Relaxed structures: VNbCN

One point defect at a time was put into strained VNbCN: Nb vacancy; H interstitial. The perfect cell has 36 atoms. Its lattice was held, and the atoms relaxed.

VNbCN (P3m1), under -1.5% of biaxial strain in the (0001) plane, relaxed in PBEsol (Quantum ESPRESSO):
{"group": "P3m1", "cell": {"a": 2.877, "c": 5.26}, "sites": [["C", "1a", 0, 0, 0.0164], ["N", "1a", 0, 0, 0.4854], ["Nb", "1b", "1/3", "2/3", 0.754], ["V", "1c", "2/3", "1/3", 0.2442]]}

A neutral Nb vacancy in VNbCN (P3m1), under -1.5% of biaxial strain in the (0001) plane, 36-atom cell, relaxed in PBEsol (Quantum ESPRESSO):
{"group": "R3m", "cell": {"a": 8.63, "c": 15.779}, "sites": [["C", "9b", 0.2209, 0.1104, 0.1181], ["C", "9b", 0.2214, 0.4427, 0.1159], ["C", "9b", 0.2216, 0.4432, 0.4491], ["N", "9b", 0.2184, 0.4368, 0.6036], ["N", "9b", 0.2217, 0.4434, 0.273], ["N", "9b", 0.2218, 0.4436, 0.9404], ["Nb", "3a", 0, 0, 0.3628], ["Nb", "3a", 0, 0, 0.6952], ["Nb", "18c", 0.0089, 0.3383, 0.6965], ["V", "9b", 0.1093, 0.2185, 0.8617], ["V", "9b", 0.1097, 0.2195, 0.1913], ["V", "9b", 0.1106, 0.2211, 0.5247]]}

A neutral H interstitial in VNbCN (P3m1), under -1.5% of biaxial strain in the (0001) plane, 36-atom cell, relaxed in PBEsol (Quantum ESPRESSO):
{"group": "R3m", "cell": {"a": 8.63, "c": 15.779}, "sites": [["C", "9b", 0.1108, 0.2215, 0.8936], ["C", "9b", 0.1109, 0.2218, 0.5599], ["C", "9b", 0.111, 0.222, 0.2264], ["H", "3a", 0, 0, 0.1378], ["N", "9b", 0.1095, 0.5548, 0.7155], ["N", "9b", 0.1107, 0.5553, 0.0497], ["N", "9b", 0.1109, 0.2218, 0.716], ["Nb", "9b", 0.2191, 0.4382, 0.8052], ["Nb", "9b", 0.2217, 0.4435, 0.1389], ["Nb", "9b", 0.2219, 0.4437, 0.4727], ["V", "3a", 0, 0, 0.3046], ["V", "3a", 0, 0, 0.6364], ["V", "3a", 0, 0, 0.968], ["V", "18c", 0.001, 0.3336, 0.3025]]}
